Magnetic moments of BaHo2Ni2O7 (C2/m)

The starting structure is that of BaTb2Mn2O7 (C2/m), with Tb replaced by Ho, and Mn replaced by Ni.

VASP relaxed the atoms and the lattice in PBE+U, with PBE PAW potentials (O, Ni_pv, Ba_sv_GW, Ho_3), a 520 eV cutoff, Gaussian smearing of 0.05 eV, U = 6.2 eV on Ni d and 4×4×4 k-points along the computed cell's own vectors. r2SCAN was run once at that geometry, with no U, from the same starting spins. The spins are collinear and spin–orbit coupling is left out, so no moment has an orbital part. An atom's moment is the part within a sphere round it, so the atoms' moments needn't add up to the cell's. In a test, such moments on V to Ni lay typically 0.2 to 0.4 μB from measured ordered moments. In a test, a search of spin orders like the one below ended with antiparallel spins for three in four known antiferromagnets, and with parallel ones for seven in eight ferromagnets.

Computing times, on virtual CPUs of a shared Intel Xeon server
Method | k-points | Work | Runs | Total CPU time
PBE+U (VASP) | 4×4×4 | 1 cell of 24 atoms, relaxed | 10 | 24 h
r2SCAN (VASP) | 4×4×4 | 1 cell of 24 atoms, fixed geometry | 1 | 3.3 h
A total includes any relaxation, mostly from another method's geometry, and further runs for band edges, spin states, other properties or references, whose cells and meshes can differ.

The 4f electrons of Ho are frozen in the core, as in Ho³⁺, so no computed moment includes theirs. By Hund's rules the free ion has 10 μB, from spin and orbit together, and a crystal's field can lower that. In a metal, r2SCAN tends to overstate moments. The PBE+U formation energy is against the pure elements, each relaxed by the same method but with no U on Ni. It includes the fitted corrections of Wang et al. (2021) that the Materials Project uses: −0.687 eV for each O and −2.541 eV for each Ni. In a test on known compounds, such values lay typically 0.05 eV per atom from measured enthalpies, and over 0.18 in one case of ten. It doesn't show whether the crystal is stable against other compounds.

The crystal is monoclinic (C2/m). Its 24-atom cell in fractional coordinates:
a, b, c = 10.196, 10.196, 5.455 Å; α, β, γ = 90.07°, 90.07°, 148.42°
O 0.8807 0.1193 0.5
O 0.6007 0.3993 0.5
O 0.4729 0.8922 0.7222
O 0.5271 0.1078 0.2778
O 0.8711 0.1289 0
O 0.1289 0.8711 0
O 0.3993 0.6007 0.5
O 0.1078 0.5271 0.2778
O 0.7797 0.7797 0.7626
O 0.8922 0.4729 0.7222
O 0.6092 0.3908 0
O 0.3908 0.6092 0
O 0.2203 0.2203 0.2374
O 0.1193 0.8807 0.5
Ni 0.86 0.6498 0.7539
Ni 0.3502 0.14 0.2461
Ni 0.14 0.3502 0.2461
Ni 0.6498 0.86 0.7539
Ba 0.2592 0.2592 0.7463
Ba 0.7408 0.7408 0.2537
Ho 0.0949 0.4599 0.7309
Ho 0.9051 0.5401 0.2691
Ho 0.5401 0.9051 0.2691
Ho 0.4599 0.0949 0.7309

Spin moments in μB, without the 4f electrons of Ho, in the same order of atoms:
PBE+U: −0.11 −0.13 −0.05 −0.05 −0.12 −0.12 −0.13 −0.05 −0.20 −0.05 −0.14 −0.14 −0.20 −0.11 1.46 1.46 1.46 1.46 0.00 0.00 0.01 0.01 0.01 0.01
r2SCAN: −0.02 −0.05 0.03 0.03 −0.02 −0.02 −0.05 0.03 −0.08 0.03 −0.05 −0.05 −0.08 −0.02 1.07 1.07 1.07 1.07 0.00 0.00 0.01 0.01 0.01 0.01

Net spin moment of the 24-atom cell, without the 4f electrons of Ho: PBE+U gives 4.00 μB, r2SCAN gives 4.00 μB
Formation energy: PBE+U gives −2.605 eV/atom
Volume: PBE+U gives 12.37 Å³ per atom

In PBE+U the state given has parallel spins, and no gap or one of under 0.1 eV. Its spins started with sizes of 3 μB on Ni. The crystal was first relaxed from a start with parallel spins, and two other patterns of signs were then tried at that geometry. The first state is the one given. The nearest other had antiparallel spins that cancel, and lay 83 meV per atom of Ni above it. An order that wasn't tried may lie lower. The relaxation kept the symmetry of the atoms and their starting spins. Any distortions of under 0.02 Å were then averaged out.